Relaxed structures: La2IrAu3Al4

One point defect at a time was put into La2IrAu3Al4: Ir-on-Al antisite (site 1 of 3); Ir-on-La antisite; Al-on-Au antisite (5-fold site). The perfect cell has 30 atoms. Its lattice was held, and the atoms relaxed.

La2IrAu3Al4 (P-4m2), relaxed in r2SCAN (VASP):
{"group": "P-4m2", "cell": {"a": 4.384, "c": 10.515}, "sites": [["Al", "1c", 0.5, 0.5, 0.5], ["Al", "1d", 0, 0, 0.5], ["Al", "2g", 0, 0.5, 0.1212], ["Au", "1b", 0.5, 0.5, 0], ["Au", "2g", 0, 0.5, 0.3661], ["Ir", "1a", 0, 0, 0], ["La", "2g", 0, 0.5, 0.7541]]}

La2IrAu3Al4 (P-4m2), relaxed in PBEsol (VASP):
{"group": "P-4m2", "cell": {"a": 4.359, "c": 10.422}, "sites": [["Al", "1c", 0.5, 0.5, 0.5], ["Al", "1d", 0, 0, 0.5], ["Al", "2g", 0, 0.5, 0.123], ["Au", "1b", 0.5, 0.5, 0], ["Au", "2g", 0, 0.5, 0.3663], ["Ir", "1a", 0, 0, 0], ["La", "2g", 0, 0.5, 0.755]]}

A neutral Ir-on-Al antisite (site 1 of 3) in La2IrAu3Al4 (P-4m2), 30-atom cell, relaxed in r2SCAN (VASP):
{"group": "C222", "cell": {"a": 6.199, "b": 18.598, "c": 10.515}, "sites": [["Al", "2d", 0, 0, 0.5], ["Al", "4h", 0, 0.1683, 0.5], ["Al", "4h", 0, 0.3408, 0.5], ["Al", "4k", 0.25, 0.25, 0.1251], ["Al", "8l", 0.248, 0.0843, 0.8832], ["Au", "2b", 0, 0.5, 0], ["Au", "4g", 0, 0.1692, 0], ["Au", "4k", 0.25, 0.25, 0.3704], ["Au", "8l", 0.2349, 0.0857, 0.6404], ["Ir", "2a", 0, 0, 0], ["Ir", "2c", 0, 0.5, 0.5], ["Ir", "4g", 0, 0.3323, 0], ["La", "4k", 0.25, 0.25, 0.7528], ["La", "8l", 0.245, 0.4182, 0.2489]]}

A neutral Ir-on-Al antisite (site 1 of 3) in La2IrAu3Al4 (P-4m2), 30-atom cell, relaxed in PBEsol (VASP):
{"group": "C222", "cell": {"a": 6.164, "b": 18.492, "c": 10.422}, "sites": [["Al", "2d", 0, 0, 0.5], ["Al", "4h", 0, 0.1673, 0.5], ["Al", "4h", 0, 0.3414, 0.5], ["Al", "4k", 0.25, 0.25, 0.1284], ["Al", "8l", 0.2481, 0.0847, 0.8822], ["Au", "2b", 0, 0.5, 0], ["Au", "4g", 0, 0.1699, 0], ["Au", "4k", 0.25, 0.25, 0.3721], ["Au", "8l", 0.2356, 0.0851, 0.6407], ["Ir", "2a", 0, 0, 0], ["Ir", "2c", 0, 0.5, 0.5], ["Ir", "4g", 0, 0.3317, 0], ["La", "4k", 0.25, 0.25, 0.7525], ["La", "8l", 0.245, 0.4184, 0.2477]]}

A neutral Ir-on-La antisite in La2IrAu3Al4 (P-4m2), 30-atom cell, relaxed in r2SCAN (VASP):
30
Lattice="4.3837 4.3837 0 -8.7674 4.3837 0 0 0 10.5148" pbc="T T T"
Ir -4.339 4.306 0.011
Ir 4.311 4.375 0.049
Au -2.158 6.493 0.042
Au -2.196 2.134 0.054
Au 2.026 2.174 0.088
Al -6.592 4.335 1.243
Al -2.099 4.297 1.319
Al 2.112 4.353 1.339
Ir 0.018 3.583 2.549
La -4.409 6.549 2.523
La -0.023 6.504 2.619
Au -6.581 4.336 3.81
Au 2.332 4.333 3.939
Au -2.332 4.38 3.91
Al -0.003 4.205 5.115
Al -2.114 2.157 5.267
Al -4.444 4.421 5.302
Al -6.588 6.477 5.264
Al -2.287 6.581 5.292
Al -4.335 8.724 5.3
Au -0.014 6.516 6.537
Au 0.028 2.143 6.691
Au -4.428 6.551 6.781
La -2.165 4.376 7.943
La 2.134 4.345 7.957
La -6.608 4.351 8.006
Al -0.067 2.162 9.216
Al 0.006 6.566 9.158
Al -4.441 6.555 9.381
Ir 0 4.38 10.332

A neutral Ir-on-La antisite in La2IrAu3Al4 (P-4m2), 30-atom cell, relaxed in PBEsol (VASP):
30
Lattice="4.3586 4.3586 0 -8.7173 4.3586 0 0 0 10.4216" pbc="T T T"
Au -2.187 2.129 0.047
Ir -4.308 4.277 0.016
Ir 4.293 4.358 0.037
Au -2.145 6.455 0.032
Au 1.985 2.183 0.116
Al -6.548 4.313 1.24
Al -2.092 4.276 1.323
Al 2.123 4.351 1.352
Ir 0.027 3.489 2.514
La -4.381 6.504 2.485
La -0.026 6.46 2.585
Au -6.541 4.308 3.773
Au 2.311 4.314 3.9
Au -2.301 4.357 3.865
Al 0 4.194 5.075
Al -2.105 2.15 5.215
Al -6.546 6.444 5.208
Al -2.272 6.539 5.244
Al -4.415 4.387 5.252
Al -4.31 8.667 5.257
Au -0.013 6.475 6.479
Au 0.032 2.135 6.628
Au -4.406 6.505 6.726
La 2.127 4.322 7.899
La -2.157 4.354 7.877
La -6.582 4.328 7.951
Al -0.074 2.162 9.119
Al 0.007 6.532 9.051
Al -4.437 6.512 9.297
Ir 0.002 4.369 10.259

A neutral Al-on-Au antisite (5-fold site) in La2IrAu3Al4 (P-4m2), 30-atom cell, relaxed in r2SCAN (VASP):
30
Lattice="4.3837 4.3837 0 -8.7674 4.3837 0 0 0 10.5148" pbc="T T T"
Au -2.242 2.206 0.002
Ir -0.014 4.417 0.034
Au -6.525 6.562 0.002
Ir -4.369 8.734 0.034
Al -6.559 4.372 1.283
Al -2.209 4.395 1.283
Al 2.192 4.384 1.265
La 0 2.192 2.521
La -4.382 6.582 2.574
La -0.002 6.569 2.574
Au 2.192 4.384 3.845
Au -6.578 4.387 3.855
Au -2.19 4.381 3.855
Al 0 0.012 5.247
Al -2.185 2.191 5.24
Al 2.185 2.193 5.24
Al -4.384 4.384 5.244
Al 0 4.371 5.247
Al -2.192 6.576 5.245
Au -4.391 6.582 6.641
Au 0.007 6.57 6.641
Al 0 2.192 6.759
La -6.574 4.389 7.918
La -2.194 4.379 7.918
La 2.192 4.384 7.939
Al -4.368 6.568 9.212
Al -0.016 6.583 9.212
Al 0 2.192 9.381
Ir -4.384 4.384 10.5
Au -2.192 6.576 10.497

A neutral Al-on-Au antisite (5-fold site) in La2IrAu3Al4 (P-4m2), 30-atom cell, relaxed in PBEsol (VASP):
30
Lattice="4.3586 4.3586 0 -8.7173 4.3586 0 0 0 10.4216" pbc="T T T"
Au -2.245 2.199 0.002
Ir -0.019 4.402 0.037
Au -6.473 6.518 0.002
Ir -4.34 8.674 0.037
Al -6.516 4.344 1.293
Al -2.201 4.373 1.293
Al 2.179 4.359 1.265
La 0 2.179 2.473
La -4.356 6.545 2.545
La -0.002 6.53 2.545
Au -6.543 4.365 3.826
Au -2.175 4.352 3.826
Au 2.179 4.359 3.808
Al -0.004 0.021 5.201
Al -2.163 2.174 5.195
Al 2.163 2.184 5.195
Al 0.004 4.338 5.201
Al -4.359 4.359 5.198
Al -2.179 6.538 5.198
Au -4.369 6.547 6.568
Au 0.01 6.529 6.568
Al 0 2.179 6.724
La -6.538 4.365 7.854
La -2.18 4.352 7.854
La 2.179 4.359 7.884
Al -4.335 6.527 9.098
Al -0.024 6.549 9.098
Al 0 2.179 9.304
Ir -4.359 4.359 10.404
Au -2.179 6.538 10.404
